Relaxed structures: Pd3C

In Pd3C, every Pd atom was replaced by Ag or Pt. Each began in the structure of Pd3C, and the atoms and the lattice relaxed within its symmetry.

Pd3C (P6322), relaxed in vdW-DF2 (VASP):
{"group": "P6_322", "cell": {"a": 5.24, "c": 4.931}, "sites": [["C", "2c", "1/3", "2/3", 0.25], ["Pd", "6g", 0, 0.3322, 0]]}

Pd3C (P6322), relaxed in LDA (GPAW):
{"group": "P6_322", "cell": {"a": 4.954, "c": 4.689}, "sites": [["C", "2c", "1/3", "2/3", 0.25], ["Pd", "6g", 0, 0.3285, 0]]}

Pd3C (P6322), relaxed in rSCAN (VASP):
{"group": "P6_322", "cell": {"a": 5.037, "c": 4.765}, "sites": [["C", "2c", "1/3", "2/3", 0.25], ["Pd", "6g", 0, 0.3303, 0]]}

Ag3C (P6322), relaxed in PBEsol (VASP):
{"group": "P6_322", "cell": {"a": 5.19, "c": 5.11}, "sites": [["Ag", "6g", 0, 0.3249, 0], ["C", "2c", "1/3", "2/3", 0.25]]}

Ag3C (P6322), relaxed in LDA (GPAW):
{"group": "P6_322", "cell": {"a": 5.15, "c": 5.006}, "sites": [["Ag", "6g", 0, 0.322, 0], ["C", "2c", "1/3", "2/3", 0.25]]}

Ag3C (P6322), relaxed in rSCAN (VASP):
{"group": "P6_322", "cell": {"a": 5.233, "c": 5.226}, "sites": [["Ag", "6g", 0, 0.3264, 0], ["C", "2c", "1/3", "2/3", 0.25]]}

Pt3C (P6322), relaxed in PBEsol (VASP):
{"group": "P6_322", "cell": {"a": 5.112, "c": 4.681}, "sites": [["C", "2c", "1/3", "2/3", 0.25], ["Pt", "6g", 0, 0.3224, 0]]}

Pt3C (P6322), relaxed in vdW-DF2 (VASP):
{"group": "P6_322", "cell": {"a": 5.367, "c": 4.842}, "sites": [["C", "2c", "1/3", "2/3", 0.25], ["Pt", "6g", 0, 0.3249, 0]]}

Pt3C (P6322), relaxed in LDA (GPAW):
{"group": "P6_322", "cell": {"a": 5.071, "c": 4.65}, "sites": [["C", "2c", "1/3", "2/3", 0.25], ["Pt", "6g", 0, 0.3226, 0]]}

Pt3C (P6322), relaxed in rSCAN (VASP):
{"group": "P6_322", "cell": {"a": 5.153, "c": 4.697}, "sites": [["C", "2c", "1/3", "2/3", 0.25], ["Pt", "6g", 0, 0.3234, 0]]}

Ag3C (P6322), held on the lattice of Pd3C, relaxed in r2SCAN (VASP):
{"group": "P6_322", "cell": {"a": 5.045, "c": 4.77}, "sites": [["Ag", "6g", 0, 0.3136, 0], ["C", "2c", "1/3", "2/3", 0.25]]}

Ag3C (P6322), held on the lattice of Pd3C, relaxed in PBEsol (VASP):
{"group": "P6_322", "cell": {"a": 4.993, "c": 4.729}, "sites": [["Ag", "6g", 0, 0.3144, 0], ["C", "2c", "1/3", "2/3", 0.25]]}

Ag3C (P6322), held on the lattice of Pd3C, relaxed in LDA (GPAW):
{"group": "P6_322", "cell": {"a": 4.954, "c": 4.688}, "sites": [["Ag", "6g", 0, 0.3139, 0], ["C", "2c", "1/3", "2/3", 0.25]]}

Ag3C (P6322), held on the lattice of Pd3C, relaxed in rSCAN (VASP):
{"group": "P6_322", "cell": {"a": 5.037, "c": 4.765}, "sites": [["Ag", "6g", 0, 0.3137, 0], ["C", "2c", "1/3", "2/3", 0.25]]}
